Relaxed structures: LaZn4

In LaZn4, a fraction x of the Zn atoms was replaced by Ag. Every composition used one cell of 10 atoms with 8 of these sites, and the atoms and the lattice relaxed.

LaZn4 (Cmcm), relaxed in SOGGA (VASP):
{"group": "Cmcm", "cell": {"a": 6.232, "b": 10.072, "c": 5.915}, "sites": [["La", "4c", 0, 0.2317, 0.75], ["Zn", "4c", 0, 0.1056, 0.25], ["Zn", "4c", 0, 0.3483, 0.25], ["Zn", "8e", 0.2139, 0.5, 0]]}

La2Zn7Ag (Amm2), relaxed in PBEsol (VASP):
{"group": "Amm2", "cell": {"a": 5.994, "b": 6.245, "c": 10.271}, "sites": [["Ag", "2a", 0, 0, 0.3488], ["La", "2a", 0, 0, 0.7656], ["La", "2b", 0.5, 0, 0.2297], ["Zn", "2a", 0, 0, 0.0997], ["Zn", "2b", 0.5, 0, 0.6541], ["Zn", "2b", 0.5, 0, 0.8909], ["Zn", "8f", 0.2597, 0.2174, 0.5028]]}

La2Zn7Ag (Amm2), relaxed in SOGGA (VASP):
{"group": "Amm2", "cell": {"a": 5.955, "b": 6.234, "c": 10.234}, "sites": [["Ag", "2a", 0, 0, 0.3475], ["La", "2a", 0, 0, 0.7658], ["La", "2b", 0.5, 0, 0.2294], ["Zn", "2a", 0, 0, 0.0983], ["Zn", "2b", 0.5, 0, 0.6551], ["Zn", "2b", 0.5, 0, 0.8925], ["Zn", "8f", 0.2593, 0.2159, 0.5028]]}

La2Zn3Ag5 (C2), relaxed in PBEsol (VASP):
{"group": "C2", "cell": {"a": 10.926, "b": 6.599, "c": 5.737, "beta": 90.26}, "sites": [["Ag", "2a", 0, 0.2977, 0], ["Ag", "4c", 0.0882, 0.9903, 0.7325], ["Ag", "4c", 0.1662, 0.5099, 0.2587], ["La", "4c", 0.2243, 0.0034, 0.2423], ["Zn", "2a", 0, 0.704, 0], ["Zn", "2b", 0, 0.2997, 0.5], ["Zn", "2b", 0, 0.6913, 0.5]]}

La2Zn3Ag5 (C2), relaxed in SOGGA (VASP):
{"group": "C2", "cell": {"a": 10.876, "b": 6.589, "c": 5.699, "beta": 90.25}, "sites": [["Ag", "2a", 0, 0.2986, 0], ["Ag", "4c", 0.0872, 0.9904, 0.7325], ["Ag", "4c", 0.1669, 0.5098, 0.2587], ["La", "4c", 0.2243, 0.0034, 0.2423], ["Zn", "2a", 0, 0.7034, 0], ["Zn", "2b", 0, 0.3002, 0.5], ["Zn", "2b", 0, 0.6906, 0.5]]}

La2ZnAg7 (Amm2), unstable to distortion according to a learned potential, relaxed in PBEsol (VASP):
{"group": "Amm2", "cell": {"a": 5.964, "b": 6.899, "c": 10.453}, "sites": [["Ag", "2a", 0, 0, 0.0993], ["Ag", "2b", 0.5, 0, 0.6645], ["Ag", "2b", 0.5, 0, 0.9144], ["Ag", "8f", 0.2444, 0.2034, 0.495], ["La", "2a", 0, 0, 0.7721], ["La", "2b", 0.5, 0, 0.2311], ["Zn", "2a", 0, 0, 0.3387]]}

La2ZnAg7 (Amm2), unstable to distortion according to a learned potential, relaxed in SOGGA (VASP):
{"group": "Amm2", "cell": {"a": 5.915, "b": 6.887, "c": 10.422}, "sites": [["Ag", "2a", 0, 0, 0.0978], ["Ag", "2b", 0.5, 0, 0.6658], ["Ag", "2b", 0.5, 0, 0.9156], ["Ag", "8f", 0.2449, 0.2023, 0.4951], ["La", "2a", 0, 0, 0.772], ["La", "2b", 0.5, 0, 0.2307], ["Zn", "2a", 0, 0, 0.3377]]}

LaAg4 (Cmcm), unstable to distortion according to a learned potential, relaxed in r2SCAN (VASP):
{"group": "Cmcm", "cell": {"a": 6.968, "b": 10.898, "c": 5.999}, "sites": [["Ag", "4c", 0, 0.0857, 0.25], ["Ag", "4c", 0, 0.3294, 0.25], ["Ag", "8e", 0.2004, 0.5, 0], ["La", "4c", 0, 0.2228, 0.75]]}

LaAg4 (Cmcm), unstable to distortion according to a learned potential, relaxed in PBEsol (VASP):
{"group": "Cmcm", "cell": {"a": 6.958, "b": 10.757, "c": 5.848}, "sites": [["Ag", "4c", 0, 0.0813, 0.25], ["Ag", "4c", 0, 0.3262, 0.25], ["Ag", "8e", 0.1977, 0.5, 0], ["La", "4c", 0, 0.2223, 0.75]]}

LaAg4 (Cmcm), unstable to distortion according to a learned potential, relaxed in SOGGA (VASP):
{"group": "Cmcm", "cell": {"a": 6.954, "b": 10.716, "c": 5.794}, "sites": [["Ag", "4c", 0, 0.0799, 0.25], ["Ag", "4c", 0, 0.3252, 0.25], ["Ag", "8e", 0.1968, 0.5, 0], ["La", "4c", 0, 0.2226, 0.75]]}
